Ba2Sr2Ga12AlIn3 (I4mm)

This crystal was built from BaGa3Al (I4mm) by making a 1 + 1 superlattice of Ba and Sr (100) planes, then replacing 75% of the Al by In in an ordered pattern.

VASP relaxed the cell in r2SCAN, with PBE PAW potentials (Al, Ga_d, Sr_sv, In_d, Ba_sv_GW), a 520 eV cutoff, Gaussian smearing of 0.1 eV. A copy was also relaxed with the machine-learned potential PET-OMat-S.

Computing times, on virtual CPUs of a shared Intel Xeon server
Method | k-points | One run
r2SCAN (VASP) | 5×5×5 | not given
r2SCAN (GPAW) | 5×5×5 | 42 min on 8 CPUs
PET-OMat-S | n/a | under 1 s on 1 CPU
One run is the wall time to compute the 20-atom cell from scratch, at fixed geometry with those k-points, plus any analysis of its bands, orbitals and charges, which differs between methods.

In a related crystal, the density of states within 0.4 eV of E_F still moved on a denser k-mesh. The density of states is a broadened average over interpolated bands, and can be 20% or more from the value at the Fermi level itself.

The crystal is tetragonal, I4mm (No. 107), with a = 6.507 Å, c = 22.107 Å. Its sites are In 4b (0, 1/2, 0.3108), 2a (0, 0, 0.0607); Al 2a (0, 0, 0.5599); Ga 4b (0, 1/2, 0.1860), 2a (0, 0, 0.4445), 2a (0, 0, 0.9394), 8c (0.260, 0.260, 0.1253), 8c (0.247, 0.247, 0.3817); Sr 4b (0, 1/2, 0.0004); Ba 2a (0, 0, 0.2445), 2a (0, 0, 0.7499).

Property | r2SCAN | PET-OMat-S
Formation energy (eV/atom) | −0.442 | −0.383
Volume per atom (Å³) | 23.40 | 24.26
Bulk modulus (GPa) | n/a | 43
Density of states within 0.4 eV of E_F (states/eV per atom) | 0.30 | n/a

It has no band gap in r2SCAN.

At 0 K, PET-OMat-S finds no imaginary vibration in a supercell of 80 atoms.